Relaxed structures: Na2Li2IrO4

Films of Na2Li2IrO4 with (001) faces were cut to different thicknesses. Each has the bulk's composition, and bare surfaces. Indices refer to the conventional cell of the ordered crystal (C2/m). The in-plane lattice was held at the bulk's, and all atoms relaxed.

The (001) surface of Na2Li2IrO4 (C2/m), 6.0 Å film, spin-polarized, relaxed in r2SCAN:
9
Lattice="5.4734 0.0009 0 -0.9333 3.0561 0 0 0 17.4811" pbc="T T F"
Li 0.506 0.154 6.566
O 4.733 1.445 6.902
Na 2.726 2.503 7.438
O 1.629 0.498 8.1
Ir 0.095 1.7 8.741
O 4.035 2.903 9.381
Na 2.939 0.897 10.043
O 0.931 1.955 10.579
Li 0.619 0.189 10.915

The (001) surface of Na2Li2IrO4 (C2/m), 6.0 Å film, spin-polarized, relaxed in PBEsol:
9
Lattice="5.4785 -0.0001 0 -0.9347 3.0607 0 0 0 17.4811" pbc="T T F"
Li 0.5 0.153 6.578
O 4.737 1.447 6.907
Na 2.725 2.505 7.436
O 1.62 0.495 8.108
Ir 0.095 1.702 8.741
O 4.049 2.909 9.373
Na 2.944 0.899 10.045
O 0.932 1.958 10.574
Li 0.625 0.191 10.903

The (001) surface of Na2Li2IrO4 (C2/m), 12.0 Å film, spin-polarized, relaxed in r2SCAN:
18
Lattice="5.4734 0.0009 0 -0.9333 3.0561 0 0 0 23.477" pbc="T T F"
Li 0.536 0.164 6.573
O 4.765 1.455 6.906
Na 2.748 2.51 7.424
O 1.655 0.505 8.099
Ir 0.117 1.706 8.744
O 4.048 2.907 9.354
Na 2.939 0.897 10.012
O 0.959 1.963 10.586
Li 0.507 0.155 10.981
Li 0.713 1.888 12.496
O 0.261 0.08 12.891
Na 3.754 1.147 13.465
O 1.712 2.193 14.123
Ir 1.103 0.337 14.733
O -0.435 1.538 15.378
Na 3.012 2.59 16.053
O 1.928 0.589 16.571
Li 0.684 1.879 16.904

The (001) surface of Na2Li2IrO4 (C2/m), 12.0 Å film, spin-polarized, relaxed in PBEsol:
18
Lattice="5.4785 -0.0001 0 -0.9347 3.0607 0 0 0 23.477" pbc="T T F"
Li 0.525 0.16 6.587
O 4.763 1.455 6.914
Na 2.741 2.51 7.425
O 1.64 0.501 8.111
Ir 0.112 1.707 8.747
O 4.057 2.912 9.348
Na 2.938 0.897 10.019
O 0.953 1.964 10.585
Li 0.506 0.154 10.978
Li 0.715 1.891 12.499
O 0.267 0.082 12.892
Na 3.761 1.149 13.458
O 1.708 2.195 14.129
Ir 1.109 0.339 14.73
O -0.42 1.545 15.366
Na 3.023 2.596 16.052
O 1.935 0.591 16.564
Li 0.695 1.885 16.89

The (001) surface of Na2Li2IrO4 (C2/m), 18.0 Å film, spin-polarized, relaxed in r2SCAN:
27
Lattice="5.4734 0.0009 0 -0.9333 3.0561 0 0 0 29.473" pbc="T T F"
Li 0.581 0.177 6.576
O 4.809 1.469 6.909
Na 2.792 2.523 7.426
O 1.699 0.519 8.102
Ir 0.16 1.719 8.747
O 4.091 2.92 9.357
Na 2.981 0.91 10.014
O 1.002 1.977 10.591
Li 0.551 0.168 10.984
Li 0.747 1.899 12.499
O 0.296 0.09 12.894
Na 3.777 1.153 13.447
O 1.738 2.201 14.123
Ir 1.124 0.343 14.736
O -0.422 1.542 15.35
Na 3.011 2.59 16.026
O 1.953 0.596 16.579
Li 0.568 1.844 16.974
Li 1.697 0.518 18.489
O 0.313 1.766 18.882
Na 3.807 2.833 19.459
O 2.697 0.824 20.116
Ir 1.155 2.023 20.726
O 0.549 0.168 21.371
Na 3.997 1.221 22.047
O 1.98 2.275 22.564
Li 1.668 0.509 22.897

The (001) surface of Na2Li2IrO4 (C2/m), 18.0 Å film, spin-polarized, relaxed in PBEsol:
27
Lattice="5.4785 -0.0001 0 -0.9347 3.0607 0 0 0 29.473" pbc="T T F"
Li 0.572 0.175 6.592
O 4.809 1.469 6.918
Na 2.787 2.524 7.429
O 1.685 0.514 8.116
Ir 0.155 1.72 8.752
O 4.1 2.925 9.352
Na 2.979 0.91 10.022
O 0.996 1.977 10.593
Li 0.548 0.167 10.983
Li 0.746 1.901 12.505
O 0.299 0.091 12.898
Na 3.781 1.155 13.444
O 1.728 2.201 14.134
Ir 1.125 0.344 14.736
O -0.413 1.547 15.339
Na 3.013 2.593 16.029
O 1.951 0.596 16.575
Li 0.569 1.847 16.968
Li 1.702 0.52 18.49
O 0.32 1.771 18.88
Na 3.815 2.838 19.451
O 2.694 0.823 20.12
Ir 1.16 2.027 20.721
O 0.566 0.173 21.357
Na 4.008 1.224 22.044
O 1.985 2.279 22.555
Li 1.679 0.513 22.881
